Relaxed structures: Co4GeSi3

In Co4GeSi3, one Co atom in 16 (next to 6 Co, 1 Ge and 6 Si) was replaced by Ni or Ru. All runs used one cell of 32 atoms, in which the atoms and the lattice relaxed.

Ru substituting for Co (next to 6 Co, 1 Ge and 6 Si) in Co4GeSi3 (R3), 1 in 16, relaxed in PBEsol (VASP):
{"group": "R3", "cell": {"a": 12.57, "c": 7.757}, "sites": [["Co", "9b", 0.0002, 0.5008, 0.6475], ["Co", "9b", 0.0466, 0.7032, 0.451], ["Co", "9b", 0.0472, 0.2052, 0.4486], ["Co", "9b", 0.1317, 0.011, 0.116], ["Co", "9b", 0.1536, 0.4499, 0.452], ["Ge", "3a", 0, 0, 0.3345], ["Ge", "9b", 0.0016, 0.5013, 0.344], ["Ru", "3a", 0, 0, 0.6438], ["Si", "9b", 0.0218, 0.8858, 0.8895], ["Si", "9b", 0.0225, 0.3871, 0.885], ["Si", "9b", 0.032, 0.8115, 0.2204], ["Si", "9b", 0.1869, 0.7246, 0.2199]]}
